Relaxed structures: Sr3Au2Sn3Pb

The Pb and Sn atoms of Sr3Au2Sn3Pb were arranged in different patterns on the sites that they share. All patterns used one cell of 18 atoms with 8 of these sites, and the atoms and the lattice relaxed.

Sr3Au2Sn3Pb (P1), Cm order with 33% unlike pairs, relaxed in PBEsol:
18
Lattice="-5.7889 2.4364 0.0514 5.7903 7.3123 -0.0527 -3.3322 -2.4365 -8.9962" pbc="T T T"
Sn -1.148 4.875 -8.494
Sn -6.938 2.437 -8.441
Sr -5.639 -0.002 -6.16
Sr 0.151 2.436 -6.212
Au -2.086 4.874 -5.95
Au -2.087 -0.001 -5.949
Pb -3.237 2.437 -5.183
Pb 2.553 4.875 -5.235
Sn -5.958 2.438 -3.766
Sn -0.168 4.876 -3.818
Au -1.032 2.439 -2.933
Au -1.031 7.313 -2.933
Sr -3.476 4.876 -2.776
Sr 2.314 7.314 -2.828
Sn 3.502 4.875 -0.56
Sn -2.288 2.437 -0.508
Sr -0.039 0 -0.116
Sr -0.039 4.874 -0.116

Sr3Au2Sn3Pb (P1), Cm order with 33% unlike pairs, relaxed in r2SCAN (doubtful: this method may have relaxed the cell to another structure than the given one):
18
Lattice="-6.0272 2.4046 -0.1587 6.0268 7.2127 0.1636 -3.8004 -2.4087 -9.3158" pbc="T T T"
Sn -1.685 -0.005 -8.625
Sn -1.685 4.804 -8.623
Sr -6.099 -0.002 -6.521
Sr -0.072 2.402 -6.359
Au -2.196 -0.002 -5.866
Au -2.196 4.806 -5.863
Pb -3.724 2.402 -5.823
Pb 2.303 4.806 -5.662
Sn -6.222 2.402 -4.047
Sn -0.195 4.806 -3.885
Sr -3.636 4.809 -3.003
Au -0.899 2.4 -2.776
Au -0.899 7.209 -2.774
Sr 2.391 7.213 -2.841
Sn -2.608 2.405 -0.632
Sn 3.419 4.809 -0.471
Sr -0.188 0 -0.279
Sr -0.189 4.809 -0.277

Sr3Au2Sn3Pb (P1), Cm order with 67% unlike pairs, relaxed in PBEsol:
18
Lattice="-5.7484 2.4369 0.0111 5.7484 7.3108 -0.0126 -3.372 -2.4355 -9.0861" pbc="T T T"
Sr -3.295 2.438 -8.877
Sr -3.295 7.312 -8.877
Sn -6.861 2.439 -8.528
Sn -1.113 4.876 -8.54
Sr -5.671 0 -6.254
Sr 0.077 2.437 -6.266
Au -2.303 0 -6.064
Au -2.303 4.874 -6.064
Sn -3.27 2.438 -5.23
Sn 2.478 4.875 -5.242
Sn -5.922 2.438 -3.854
Sn -0.174 4.875 -3.865
Au -1.198 2.438 -3.231
Au -1.198 7.312 -3.232
Sr -3.52 4.876 -2.817
Sr 2.228 7.313 -2.829
Pb 3.683 4.873 -0.558
Pb -2.065 2.436 -0.547

Sr3Au2Sn3Pb (P1), Cm order with 67% unlike pairs, relaxed in r2SCAN (doubtful: this method may have relaxed the cell to another structure than the given one):
18
Lattice="-5.9519 2.406 -0.1578 5.9535 7.222 0.1605 -3.7612 -2.4102 -9.4125" pbc="T T T"
Sr -3.56 2.404 -9.085
Sr -3.559 7.218 -9.084
Sn -7.17 2.402 -8.916
Sn -1.217 4.81 -8.757
Au -2.883 0.001 -6.574
Au -2.882 4.815 -6.572
Sr -6.143 -0.005 -6.546
Sr -0.19 2.403 -6.387
Sn -3.612 2.406 -5.433
Sn 2.341 4.814 -5.274
Sn -6.082 2.405 -3.742
Au -1.474 2.405 -3.566
Sn -0.129 4.813 -3.583
Au -1.473 7.219 -3.565
Sr -3.709 4.813 -2.969
Sr 2.244 7.221 -2.81
Pb -2.025 2.407 -0.698
Pb -2.024 7.221 -0.697

Sr3Au2Sn3Pb (P1), P1 order with 50% unlike pairs, relaxed in r2SCAN (doubtful: this method may have relaxed the cell to another structure than the given one):
18
Lattice="-5.983 2.4051 -0.1584 5.9864 7.2238 0.1611 -3.7779 -2.4112 -9.3591" pbc="T T T"
Sr -3.592 2.463 -9.094
Sr -3.572 7.161 -9.022
Sn -7.219 2.413 -8.886
Sn -1.175 4.799 -8.708
Au -2.909 -0.011 -6.558
Sr -6.18 0.013 -6.478
Au -2.866 4.821 -6.541
Sr -0.16 2.385 -6.37
Sn -3.62 2.403 -5.458
Sn 2.391 4.813 -5.235
Pb -6.081 2.414 -3.619
Au -1.549 2.469 -3.585
Sn -0.109 4.808 -3.605
Au -1.518 7.158 -3.419
Sr -3.726 4.822 -2.956
Sr 2.284 7.211 -2.805
Pb -1.997 2.407 -0.706
Sn 3.85 4.813 -0.519

Sr3Au2Sn3Pb (P-1), P1 order with 0% unlike pairs, relaxed in r2SCAN (doubtful: the cell's symmetry or starting geometry may have kept it from a lower structure):
{"group": "P-1", "cell": {"a": 6.351, "b": 9.406, "c": 10.101, "alpha": 66.24, "beta": 77.26, "gamma": 74.02}, "sites": [["Au", "2i", 0.0833, 0.4081, 0.3248], ["Au", "2i", 0.4144, 0.0733, 0.6632], ["Pb", "2i", 0.3084, 0.409, 0.5812], ["Sn", "2i", 0.188, 0.0847, 0.4316], ["Sn", "2i", 0.2254, 0.9325, 0.9424], ["Sn", "2i", 0.2831, 0.5792, 0.0603], ["Sr", "2i", 0.1461, 0.7769, 0.3117], ["Sr", "2i", 0.2423, 0.2509, 0.016], ["Sr", "2i", 0.3593, 0.7208, 0.6897]]}
